Relaxed structures: MgCdZn3O5

In MgCdZn3O5, every Cd atom was replaced by Ca, Cu, Ge or Sn. Each began in the structure of MgCdZn3O5, and the atoms and the lattice relaxed within its symmetry.

MgCdZn3O5 (Imm2), relaxed in PBEsol (VASP):
{"group": "Imm2", "cell": {"a": 3.288, "b": 3.291, "c": 23.351}, "sites": [["Cd", "2a", 0, 0, 0.8001], ["Mg", "2a", 0, 0, 0.4085], ["O", "2b", 0, 0.5, 0.05], ["O", "2b", 0, 0.5, 0.2385], ["O", "2b", 0, 0.5, 0.4553], ["O", "2b", 0, 0.5, 0.6443], ["O", "2b", 0, 0.5, 0.8619], ["Zn", "2a", 0, 0, 0.0027], ["Zn", "2a", 0, 0, 0.1915], ["Zn", "2a", 0, 0, 0.5972]]}

MgCdZn3O5 (Imm2), relaxed in SOGGA (VASP):
{"group": "Imm2", "cell": {"a": 3.284, "b": 3.286, "c": 23.298}, "sites": [["Cd", "2b", 0, 0.5, 0.8001], ["Mg", "2b", 0, 0.5, 0.4085], ["O", "2a", 0, 0, 0.0501], ["O", "2a", 0, 0, 0.2384], ["O", "2a", 0, 0, 0.4554], ["O", "2a", 0, 0, 0.6443], ["O", "2a", 0, 0, 0.8619], ["Zn", "2b", 0, 0.5, 0.0027], ["Zn", "2b", 0, 0.5, 0.1915], ["Zn", "2b", 0, 0.5, 0.5972]]}

MgCdZn3O5 (Imm2), relaxed in LDA (our DFT code):
{"group": "Imm2", "cell": {"a": 3.238, "b": 3.239, "c": 23.04}, "sites": [["Cd", "2a", 0, 0, 0.7999], ["Mg", "2a", 0, 0, 0.4084], ["O", "2b", 0, 0.5, 0.0502], ["O", "2b", 0, 0.5, 0.2384], ["O", "2b", 0, 0.5, 0.4556], ["O", "2b", 0, 0.5, 0.6444], ["O", "2b", 0, 0.5, 0.8615], ["Zn", "2a", 0, 0, 0.0029], ["Zn", "2a", 0, 0, 0.1915], ["Zn", "2a", 0, 0, 0.5973]]}

MgCdZn3O5 (Imm2), relaxed in HSE06 (our DFT code):
{"group": "Imm2", "cell": {"a": 3.291, "b": 3.295, "c": 23.389}, "sites": [["Cd", "2a", 0, 0, 0.8004], ["Mg", "2a", 0, 0, 0.4081], ["O", "2b", 0, 0.5, 0.0498], ["O", "2b", 0, 0.5, 0.2394], ["O", "2b", 0, 0.5, 0.4547], ["O", "2b", 0, 0.5, 0.6446], ["O", "2b", 0, 0.5, 0.8615], ["Zn", "2a", 0, 0, 0.0024], ["Zn", "2a", 0, 0, 0.192], ["Zn", "2a", 0, 0, 0.5972]]}

MgCdZn3O5 (Imm2), relaxed in HISS (our DFT code):
{"group": "Imm2", "cell": {"a": 3.272, "b": 3.276, "c": 23.246}, "sites": [["Cd", "2b", 0, 0.5, 0.8001], ["Mg", "2b", 0, 0.5, 0.4082], ["O", "2a", 0, 0, 0.05], ["O", "2a", 0, 0, 0.2393], ["O", "2a", 0, 0, 0.4551], ["O", "2a", 0, 0, 0.6446], ["O", "2a", 0, 0, 0.861], ["Zn", "2b", 0, 0.5, 0.0026], ["Zn", "2b", 0, 0.5, 0.1918], ["Zn", "2b", 0, 0.5, 0.5973]]}

MgCaZn3O5 (Imm2), relaxed in PBEsol (VASP):
{"group": "Imm2", "cell": {"a": 3.332, "b": 3.345, "c": 22.965}, "sites": [["Ca", "2a", 0, 0, 0.7994], ["Mg", "2a", 0, 0, 0.4104], ["O", "2b", 0, 0.5, 0.0501], ["O", "2b", 0, 0.5, 0.2376], ["O", "2b", 0, 0.5, 0.4564], ["O", "2b", 0, 0.5, 0.6435], ["O", "2b", 0, 0.5, 0.8619], ["Zn", "2a", 0, 0, 0.0034], ["Zn", "2a", 0, 0, 0.1904], ["Zn", "2a", 0, 0, 0.597]]}

MgCaZn3O5 (Imm2), relaxed in SOGGA (VASP):
{"group": "Imm2", "cell": {"a": 3.331, "b": 3.344, "c": 22.868}, "sites": [["Ca", "2a", 0, 0, 0.7993], ["Mg", "2a", 0, 0, 0.4106], ["O", "2b", 0, 0.5, 0.0502], ["O", "2b", 0, 0.5, 0.2373], ["O", "2b", 0, 0.5, 0.4566], ["O", "2b", 0, 0.5, 0.6434], ["O", "2b", 0, 0.5, 0.8619], ["Zn", "2a", 0, 0, 0.0035], ["Zn", "2a", 0, 0, 0.1902], ["Zn", "2a", 0, 0, 0.597]]}

MgCaZn3O5 (Imm2), relaxed in LDA (our DFT code):
{"group": "Imm2", "cell": {"a": 3.283, "b": 3.296, "c": 22.647}, "sites": [["Ca", "2b", 0, 0.5, 0.7991], ["Mg", "2b", 0, 0.5, 0.4105], ["O", "2a", 0, 0, 0.0503], ["O", "2a", 0, 0, 0.2371], ["O", "2a", 0, 0, 0.4569], ["O", "2a", 0, 0, 0.6434], ["O", "2a", 0, 0, 0.8617], ["Zn", "2b", 0, 0.5, 0.0037], ["Zn", "2b", 0, 0.5, 0.1902], ["Zn", "2b", 0, 0.5, 0.5971]]}

MgCaZn3O5 (Imm2), relaxed in HSE06 (our DFT code):
{"group": "Imm2", "cell": {"a": 3.333, "b": 3.343, "c": 23.136}, "sites": [["Ca", "2a", 0, 0, 0.7998], ["Mg", "2a", 0, 0, 0.4103], ["O", "2b", 0, 0.5, 0.0499], ["O", "2b", 0, 0.5, 0.2381], ["O", "2b", 0, 0.5, 0.456], ["O", "2b", 0, 0.5, 0.6435], ["O", "2b", 0, 0.5, 0.8621], ["Zn", "2a", 0, 0, 0.0031], ["Zn", "2a", 0, 0, 0.1904], ["Zn", "2a", 0, 0, 0.5969]]}

MgCaZn3O5 (Imm2), relaxed in HISS (our DFT code):
{"group": "Imm2", "cell": {"a": 3.314, "b": 3.324, "c": 23.046}, "sites": [["Ca", "2a", 0, 0, 0.7995], ["Mg", "2a", 0, 0, 0.4106], ["O", "2b", 0, 0.5, 0.0501], ["O", "2b", 0, 0.5, 0.2373], ["O", "2b", 0, 0.5, 0.4567], ["O", "2b", 0, 0.5, 0.6432], ["O", "2b", 0, 0.5, 0.8622], ["Zn", "2a", 0, 0, 0.0036], ["Zn", "2a", 0, 0, 0.1899], ["Zn", "2a", 0, 0, 0.5968]]}

MgCuZn3O5 (Imm2), spin-polarized, relaxed in PBEsol (VASP):
{"group": "Imm2", "cell": {"a": 3.228, "b": 3.229, "c": 22.508}, "sites": [["Cu", "2b", 0, 0.5, 0.8009], ["Mg", "2b", 0, 0.5, 0.3985], ["O", "2a", 0, 0, 0.05], ["O", "2a", 0, 0, 0.2509], ["O", "2a", 0, 0, 0.4486], ["O", "2a", 0, 0, 0.6509], ["O", "2a", 0, 0, 0.8492], ["Zn", "2b", 0, 0.5, 0.2015], ["Zn", "2b", 0, 0.5, 0.6003], ["Zn", "2b", 0, 0.5, 0.9992]]}

MgCuZn3O5 (Imm2), spin-polarized, relaxed in SOGGA (VASP):
{"group": "Imm2", "cell": {"a": 3.225, "b": 3.228, "c": 22.424}, "sites": [["Cu", "2b", 0, 0.5, 0.8009], ["Mg", "2b", 0, 0.5, 0.3984], ["O", "2a", 0, 0, 0.05], ["O", "2a", 0, 0, 0.251], ["O", "2a", 0, 0, 0.4486], ["O", "2a", 0, 0, 0.6509], ["O", "2a", 0, 0, 0.849], ["Zn", "2b", 0, 0.5, 0.2016], ["Zn", "2b", 0, 0.5, 0.6004], ["Zn", "2b", 0, 0.5, 0.9993]]}

MgCuZn3O5 (Imm2), spin-polarized, relaxed in LDA (our DFT code):
{"group": "Imm2", "cell": {"a": 3.181, "b": 3.183, "c": 22.184}, "sites": [["Cu", "2b", 0, 0.5, 0.8007], ["Mg", "2b", 0, 0.5, 0.3984], ["O", "2a", 0, 0, 0.0501], ["O", "2a", 0, 0, 0.2507], ["O", "2a", 0, 0, 0.4489], ["O", "2a", 0, 0, 0.6509], ["O", "2a", 0, 0, 0.8488], ["Zn", "2b", 0, 0.5, 0.2015], ["Zn", "2b", 0, 0.5, 0.6004], ["Zn", "2b", 0, 0.5, 0.9995]]}

MgCuZn3O5 (Imm2), spin-polarized, relaxed in HSE06 (our DFT code):
{"group": "Imm2", "cell": {"a": 3.179, "b": 3.22, "c": 23.209}, "sites": [["Cu", "2a", 0, 0, 0.1983], ["Mg", "2a", 0, 0, 0.5996], ["O", "2b", 0, 0.5, 0.0508], ["O", "2b", 0, 0.5, 0.2506], ["O", "2b", 0, 0.5, 0.4505], ["O", "2b", 0, 0.5, 0.6481], ["O", "2b", 0, 0.5, 0.8506], ["Zn", "2a", 0, 0, 0.0004], ["Zn", "2a", 0, 0, 0.4005], ["Zn", "2a", 0, 0, 0.8006]]}

MgCuZn3O5 (Imm2), spin-polarized, relaxed in HISS (our DFT code):
{"group": "Imm2", "cell": {"a": 3.166, "b": 3.2, "c": 23.051}, "sites": [["Cu", "2a", 0, 0, 0.1984], ["Mg", "2a", 0, 0, 0.5995], ["O", "2b", 0, 0.5, 0.0504], ["O", "2b", 0, 0.5, 0.2509], ["O", "2b", 0, 0.5, 0.4504], ["O", "2b", 0, 0.5, 0.6485], ["O", "2b", 0, 0.5, 0.8507], ["Zn", "2a", 0, 0, 0.0001], ["Zn", "2a", 0, 0, 0.4004], ["Zn", "2a", 0, 0, 0.8007]]}

MgGeZn3O5 (Imm2), unstable to distortion according to a learned potential, relaxed in PBEsol (VASP):
{"group": "Imm2", "cell": {"a": 3.279, "b": 3.291, "c": 23.409}, "sites": [["Ge", "2a", 0, 0, 0.7995], ["Mg", "2a", 0, 0, 0.4089], ["O", "2b", 0, 0.5, 0.05], ["O", "2b", 0, 0.5, 0.2389], ["O", "2b", 0, 0.5, 0.4551], ["O", "2b", 0, 0.5, 0.6445], ["O", "2b", 0, 0.5, 0.8609], ["Zn", "2a", 0, 0, 0.0029], ["Zn", "2a", 0, 0, 0.1918], ["Zn", "2a", 0, 0, 0.5974]]}

MgGeZn3O5 (Imm2), unstable to distortion according to a learned potential, relaxed in SOGGA (VASP):
{"group": "Imm2", "cell": {"a": 3.272, "b": 3.285, "c": 23.364}, "sites": [["Ge", "2b", 0, 0.5, 0.7994], ["Mg", "2b", 0, 0.5, 0.4089], ["O", "2a", 0, 0, 0.0501], ["O", "2a", 0, 0, 0.239], ["O", "2a", 0, 0, 0.4552], ["O", "2a", 0, 0, 0.6446], ["O", "2a", 0, 0, 0.8607], ["Zn", "2b", 0, 0.5, 0.003], ["Zn", "2b", 0, 0.5, 0.1918], ["Zn", "2b", 0, 0.5, 0.5975]]}

MgGeZn3O5 (Imm2), unstable to distortion according to a learned potential, relaxed in LDA (our DFT code):
{"group": "Imm2", "cell": {"a": 3.229, "b": 3.241, "c": 23.178}, "sites": [["Ge", "2a", 0, 0, 0.7992], ["Mg", "2a", 0, 0, 0.4094], ["O", "2b", 0, 0.5, 0.0502], ["O", "2b", 0, 0.5, 0.2379], ["O", "2b", 0, 0.5, 0.4559], ["O", "2b", 0, 0.5, 0.6442], ["O", "2b", 0, 0.5, 0.8612], ["Zn", "2a", 0, 0, 0.0033], ["Zn", "2a", 0, 0, 0.1913], ["Zn", "2a", 0, 0, 0.5974]]}

MgGeZn3O5 (Imm2), unstable to distortion according to a learned potential, relaxed in HSE06 (our DFT code):
{"group": "Imm2", "cell": {"a": 3.281, "b": 3.289, "c": 23.577}, "sites": [["Ge", "2b", 0, 0.5, 0.7997], ["Mg", "2b", 0, 0.5, 0.4089], ["O", "2a", 0, 0, 0.0499], ["O", "2a", 0, 0, 0.2391], ["O", "2a", 0, 0, 0.455], ["O", "2a", 0, 0, 0.6444], ["O", "2a", 0, 0, 0.8613], ["Zn", "2b", 0, 0.5, 0.0027], ["Zn", "2b", 0, 0.5, 0.1917], ["Zn", "2b", 0, 0.5, 0.5972]]}

MgGeZn3O5 (Imm2), unstable to distortion according to a learned potential, relaxed in HISS (our DFT code):
{"group": "Imm2", "cell": {"a": 3.26, "b": 3.268, "c": 23.506}, "sites": [["Ge", "2b", 0, 0.5, 0.7995], ["Mg", "2b", 0, 0.5, 0.4092], ["O", "2a", 0, 0, 0.0501], ["O", "2a", 0, 0, 0.2385], ["O", "2a", 0, 0, 0.4557], ["O", "2a", 0, 0, 0.6441], ["O", "2a", 0, 0, 0.8614], ["Zn", "2b", 0, 0.5, 0.0031], ["Zn", "2b", 0, 0.5, 0.1912], ["Zn", "2b", 0, 0.5, 0.5972]]}

MgSnZn3O5 (Imm2), unstable to distortion according to a learned potential, relaxed in PBEsol (VASP):
{"group": "Imm2", "cell": {"a": 3.29, "b": 3.316, "c": 23.94}, "sites": [["Mg", "2b", 0, 0.5, 0.4135], ["O", "2a", 0, 0, 0.0499], ["O", "2a", 0, 0, 0.2325], ["O", "2a", 0, 0, 0.458], ["O", "2a", 0, 0, 0.6414], ["O", "2a", 0, 0, 0.8667], ["Sn", "2b", 0, 0.5, 0.7999], ["Zn", "2b", 0, 0.5, 0.0045], ["Zn", "2b", 0, 0.5, 0.1874], ["Zn", "2b", 0, 0.5, 0.5961]]}

MgSnZn3O5 (Imm2), unstable to distortion according to a learned potential, relaxed in SOGGA (VASP):
{"group": "Imm2", "cell": {"a": 3.28, "b": 3.31, "c": 23.901}, "sites": [["Mg", "2a", 0, 0, 0.4134], ["O", "2b", 0, 0.5, 0.0499], ["O", "2b", 0, 0.5, 0.2326], ["O", "2b", 0, 0.5, 0.4579], ["O", "2b", 0, 0.5, 0.6415], ["O", "2b", 0, 0.5, 0.8664], ["Sn", "2a", 0, 0, 0.7999], ["Zn", "2a", 0, 0, 0.0046], ["Zn", "2a", 0, 0, 0.1876], ["Zn", "2a", 0, 0, 0.5962]]}

MgSnZn3O5 (Imm2), unstable to distortion according to a learned potential, relaxed in LDA (our DFT code):
{"group": "Imm2", "cell": {"a": 3.24, "b": 3.267, "c": 23.68}, "sites": [["Mg", "2b", 0, 0.5, 0.4139], ["O", "2a", 0, 0, 0.0501], ["O", "2a", 0, 0, 0.2316], ["O", "2a", 0, 0, 0.4587], ["O", "2a", 0, 0, 0.6411], ["O", "2a", 0, 0, 0.8669], ["Sn", "2b", 0, 0.5, 0.7997], ["Zn", "2b", 0, 0.5, 0.005], ["Zn", "2b", 0, 0.5, 0.187], ["Zn", "2b", 0, 0.5, 0.5961]]}

MgSnZn3O5 (Imm2), unstable to distortion according to a learned potential, relaxed in HSE06 (our DFT code):
{"group": "Imm2", "cell": {"a": 3.296, "b": 3.313, "c": 24.085}, "sites": [["Mg", "2a", 0, 0, 0.4133], ["O", "2b", 0, 0.5, 0.0498], ["O", "2b", 0, 0.5, 0.233], ["O", "2b", 0, 0.5, 0.4579], ["O", "2b", 0, 0.5, 0.6414], ["O", "2b", 0, 0.5, 0.867], ["Sn", "2a", 0, 0, 0.8], ["Zn", "2a", 0, 0, 0.0043], ["Zn", "2a", 0, 0, 0.1874], ["Zn", "2a", 0, 0, 0.5959]]}

MgSnZn3O5 (Imm2), unstable to distortion according to a learned potential, relaxed in HISS (our DFT code):
{"group": "Imm2", "cell": {"a": 3.272, "b": 3.289, "c": 24.029}, "sites": [["Mg", "2b", 0, 0.5, 0.4135], ["O", "2a", 0, 0, 0.05], ["O", "2a", 0, 0, 0.2326], ["O", "2a", 0, 0, 0.4585], ["O", "2a", 0, 0, 0.6412], ["O", "2a", 0, 0, 0.8669], ["Sn", "2b", 0, 0.5, 0.7998], ["Zn", "2b", 0, 0.5, 0.0046], ["Zn", "2b", 0, 0.5, 0.187], ["Zn", "2b", 0, 0.5, 0.5959]]}

MgGeZn3O5 (Imm2), held on the lattice of MgCdZn3O5, relaxed in r2SCAN (our DFT code):
{"group": "Imm2", "cell": {"a": 3.282, "b": 3.285, "c": 23.364}, "sites": [["Ge", "2b", 0, 0.5, 0.7994], ["Mg", "2b", 0, 0.5, 0.4093], ["O", "2a", 0, 0, 0.0501], ["O", "2a", 0, 0, 0.2382], ["O", "2a", 0, 0, 0.4556], ["O", "2a", 0, 0, 0.6442], ["O", "2a", 0, 0, 0.8618], ["Zn", "2b", 0, 0.5, 0.0031], ["Zn", "2b", 0, 0.5, 0.1912], ["Zn", "2b", 0, 0.5, 0.5972]]}

MgGeZn3O5 (Imm2), held on the lattice of MgCdZn3O5, relaxed in PBEsol (VASP):
{"group": "Imm2", "cell": {"a": 3.289, "b": 3.291, "c": 23.345}, "sites": [["Ge", "2b", 0, 0.5, 0.7994], ["Mg", "2b", 0, 0.5, 0.4089], ["O", "2a", 0, 0, 0.0501], ["O", "2a", 0, 0, 0.2389], ["O", "2a", 0, 0, 0.4552], ["O", "2a", 0, 0, 0.6445], ["O", "2a", 0, 0, 0.861], ["Zn", "2b", 0, 0.5, 0.0029], ["Zn", "2b", 0, 0.5, 0.1917], ["Zn", "2b", 0, 0.5, 0.5974]]}

MgGeZn3O5 (Imm2), held on the lattice of MgCdZn3O5, relaxed in SOGGA (VASP):
{"group": "Imm2", "cell": {"a": 3.284, "b": 3.287, "c": 23.295}, "sites": [["Ge", "2a", 0, 0, 0.7993], ["Mg", "2a", 0, 0, 0.4088], ["O", "2b", 0, 0.5, 0.0502], ["O", "2b", 0, 0.5, 0.239], ["O", "2b", 0, 0.5, 0.4553], ["O", "2b", 0, 0.5, 0.6446], ["O", "2b", 0, 0.5, 0.8607], ["Zn", "2a", 0, 0, 0.0029], ["Zn", "2a", 0, 0, 0.1917], ["Zn", "2a", 0, 0, 0.5974]]}

MgGeZn3O5 (Imm2), held on the lattice of MgCdZn3O5, relaxed in LDA (our DFT code):
{"group": "Imm2", "cell": {"a": 3.238, "b": 3.24, "c": 23.035}, "sites": [["Ge", "2b", 0, 0.5, 0.7991], ["Mg", "2b", 0, 0.5, 0.4094], ["O", "2a", 0, 0, 0.0503], ["O", "2a", 0, 0, 0.2379], ["O", "2a", 0, 0, 0.456], ["O", "2a", 0, 0, 0.6442], ["O", "2a", 0, 0, 0.8614], ["Zn", "2b", 0, 0.5, 0.0033], ["Zn", "2b", 0, 0.5, 0.1911], ["Zn", "2b", 0, 0.5, 0.5973]]}

MgGeZn3O5 (Imm2), held on the lattice of MgCdZn3O5, relaxed in HSE06 (our DFT code):
{"group": "Imm2", "cell": {"a": 3.292, "b": 3.296, "c": 23.387}, "sites": [["Ge", "2b", 0, 0.5, 0.7997], ["Mg", "2b", 0, 0.5, 0.409], ["O", "2a", 0, 0, 0.0499], ["O", "2a", 0, 0, 0.2391], ["O", "2a", 0, 0, 0.4551], ["O", "2a", 0, 0, 0.6443], ["O", "2a", 0, 0, 0.8615], ["Zn", "2b", 0, 0.5, 0.0027], ["Zn", "2b", 0, 0.5, 0.1915], ["Zn", "2b", 0, 0.5, 0.5972]]}

MgGeZn3O5 (Imm2), held on the lattice of MgCdZn3O5, relaxed in HISS (our DFT code):
{"group": "Imm2", "cell": {"a": 3.272, "b": 3.276, "c": 23.246}, "sites": [["Ge", "2b", 0, 0.5, 0.7995], ["Mg", "2b", 0, 0.5, 0.4093], ["O", "2a", 0, 0, 0.0501], ["O", "2a", 0, 0, 0.2384], ["O", "2a", 0, 0, 0.4558], ["O", "2a", 0, 0, 0.6441], ["O", "2a", 0, 0, 0.8615], ["Zn", "2b", 0, 0.5, 0.0031], ["Zn", "2b", 0, 0.5, 0.1911], ["Zn", "2b", 0, 0.5, 0.5971]]}
